Relaxed structures: PbSe

In PbSe, one Pb atom in 16 was replaced by P, Ca or Y. All runs used one cell of 32 atoms, in which the atoms and the lattice relaxed.

PbSe (Fm-3m), relaxed in HISS+SOC:
{"group": "Fm-3m", "cell": {"a": 6.138}, "sites": [["Pb", "4a", 0, 0, 0], ["Se", "4b", 0, 0, 0.5]]}

P substituting for Pb in PbSe (Fm-3m), 1 in 16, relaxed in r2SCAN:
{"group": "R3m", "cell": {"a": 17.381, "c": 10.836}, "sites": [["P", "3a", 0, 0, 0.0534], ["Pb", "9b", 0.0833, 0.1667, 0.6707], ["Pb", "9b", 0.167, 0.3341, 0.3421], ["Pb", "9b", 0.1711, 0.0855, 0.3462], ["Pb", "18c", 0.0865, 0.4167, 0.6642], ["Se", "3a", 0, 0, 0.4991], ["Se", "9b", 0.0002, 0.5001, 0.4994], ["Se", "9b", 0.0702, 0.1403, 0.1471], ["Se", "9b", 0.1745, 0.0872, 0.8209], ["Se", "18c", 0.0001, 0.2519, 0.4972]]}

P substituting for Pb in PbSe (Fm-3m), 1 in 16, relaxed in PBEsol:
{"group": "R3m", "cell": {"a": 17.2, "c": 10.614}, "sites": [["P", "3a", 0, 0, 0.0476], ["Pb", "9b", 0.0832, 0.1665, 0.6697], ["Pb", "9b", 0.1676, 0.3353, 0.3412], ["Pb", "9b", 0.1702, 0.0851, 0.3431], ["Pb", "18c", 0.0861, 0.4169, 0.6646], ["Se", "3a", 0, 0, 0.4992], ["Se", "9b", 0.0709, 0.1419, 0.1471], ["Se", "9b", 0.1667, 0.3334, 0.8332], ["Se", "9b", 0.1714, 0.0857, 0.8251], ["Se", "18c", 0.0003, 0.2516, 0.4978]]}

P substituting for Pb in PbSe (Fm-3m), 1 in 16, relaxed in r2SCAN+SOC:
{"group": "R3m", "cell": {"a": 17.354, "c": 10.86}, "sites": [["P", "3a", 0, 0, 0.0541], ["Pb", "9b", 0.0835, 0.1669, 0.6723], ["Pb", "9b", 0.1671, 0.3342, 0.3459], ["Pb", "9b", 0.1711, 0.0856, 0.3489], ["Pb", "18c", 0.0866, 0.4165, 0.6664], ["Se", "3a", 0, 0, 0.495], ["Se", "9b", 0.07, 0.1401, 0.1467], ["Se", "9b", 0.167, 0.334, 0.8264], ["Se", "9b", 0.1736, 0.0868, 0.82], ["Se", "18c", 0.0008, 0.2528, 0.4952]]}

P substituting for Pb in PbSe (Fm-3m), 1 in 16, relaxed in HSE06:
{"group": "R3m", "cell": {"a": 17.36, "c": 10.846}, "sites": [["P", "3a", 0, 0, 0.0548], ["Pb", "9b", 0.0833, 0.1666, 0.6693], ["Pb", "9b", 0.1673, 0.3346, 0.3435], ["Pb", "9b", 0.1717, 0.0858, 0.3458], ["Pb", "18c", 0.0868, 0.4169, 0.6633], ["Se", "3a", 0, 0, 0.4976], ["Se", "9b", 0.0002, 0.5001, 0.4983], ["Se", "9b", 0.0697, 0.1394, 0.1479], ["Se", "9b", 0.1745, 0.0873, 0.8213], ["Se", "18c", 0, 0.2519, 0.4981]]}

Ca substituting for Pb in PbSe (Fm-3m), 1 in 16, relaxed in r2SCAN:
{"group": "Im-3m", "cell": {"a": 12.333}, "sites": [["Ca", "2a", 0, 0, 0], ["Pb", "6b", 0, 0, 0.5], ["Pb", "24h", 0, 0.2495, 0.2495], ["Se", "8c", 0.25, 0.25, 0.25], ["Se", "12d", 0, 0.25, 0.5], ["Se", "12e", 0, 0, 0.2447]]}

Ca substituting for Pb in PbSe (Fm-3m), 1 in 16, relaxed in PBEsol:
{"group": "Im-3m", "cell": {"a": 12.187}, "sites": [["Ca", "2a", 0, 0, 0], ["Pb", "6b", 0, 0, 0.5], ["Pb", "24h", 0, 0.2495, 0.2495], ["Se", "8c", 0.25, 0.25, 0.25], ["Se", "12d", 0, 0.25, 0.5], ["Se", "12e", 0, 0, 0.245]]}

Ca substituting for Pb in PbSe (Fm-3m), 1 in 16, relaxed in r2SCAN+SOC:
{"group": "Im-3m", "cell": {"a": 12.311}, "sites": [["Ca", "2a", 0, 0, 0], ["Pb", "6b", 0, 0, 0.5], ["Pb", "24h", 0, 0.2495, 0.2495], ["Se", "8c", 0.25, 0.25, 0.25], ["Se", "12d", 0, 0.25, 0.5], ["Se", "12e", 0, 0, 0.2447]]}

Ca substituting for Pb in PbSe (Fm-3m), 1 in 16, relaxed in HISS+SOC:
{"group": "Im-3m", "cell": {"a": 12.259}, "sites": [["Ca", "2a", 0, 0, 0], ["Pb", "6b", 0, 0, 0.5], ["Pb", "24h", 0, 0.2495, 0.2495], ["Se", "8c", 0.25, 0.25, 0.25], ["Se", "12d", 0, 0.25, 0.5], ["Se", "12e", 0, 0, 0.2455]]}

Ca substituting for Pb in PbSe (Fm-3m), 1 in 16, relaxed in HSE06:
{"group": "Im-3m", "cell": {"a": 12.322}, "sites": [["Ca", "2a", 0, 0, 0], ["Pb", "6b", 0, 0, 0.5], ["Pb", "24h", 0, 0.2495, 0.2495], ["Se", "8c", 0.25, 0.25, 0.25], ["Se", "12d", 0, 0.25, 0.5], ["Se", "12e", 0, 0, 0.2451]]}

Y substituting for Pb in PbSe (Fm-3m), 1 in 16, relaxed in r2SCAN:
{"group": "Im-3m", "cell": {"a": 12.331}, "sites": [["Pb", "6b", 0, 0, 0.5], ["Pb", "24h", 0, 0.2504, 0.2504], ["Se", "8c", 0.25, 0.25, 0.25], ["Se", "12d", 0, 0.25, 0.5], ["Se", "12e", 0, 0, 0.2375], ["Y", "2a", 0, 0, 0]]}

Y substituting for Pb in PbSe (Fm-3m), 1 in 16, relaxed in PBEsol:
{"group": "Im-3m", "cell": {"a": 12.18}, "sites": [["Pb", "6b", 0, 0, 0.5], ["Pb", "24h", 0, 0.2503, 0.2503], ["Se", "8c", 0.25, 0.25, 0.25], ["Se", "12d", 0, 0.25, 0.5], ["Se", "12e", 0, 0, 0.2381], ["Y", "2a", 0, 0, 0]]}

Y substituting for Pb in PbSe (Fm-3m), 1 in 16, relaxed in r2SCAN+SOC:
{"group": "Im-3m", "cell": {"a": 12.315}, "sites": [["Pb", "6b", 0, 0, 0.5], ["Pb", "24h", 0, 0.2503, 0.2503], ["Se", "8c", 0.25, 0.25, 0.25], ["Se", "12d", 0, 0.25, 0.5], ["Se", "12e", 0, 0, 0.2375], ["Y", "2a", 0, 0, 0]]}

Y substituting for Pb in PbSe (Fm-3m), 1 in 16, relaxed in HSE06:
{"group": "Im-3m", "cell": {"a": 12.319}, "sites": [["Pb", "6b", 0, 0, 0.5], ["Pb", "24h", 0, 0.2503, 0.2503], ["Se", "8c", 0.25, 0.25, 0.25], ["Se", "12d", 0, 0.25, 0.5], ["Se", "12e", 0, 0, 0.2372], ["Y", "2a", 0, 0, 0]]}
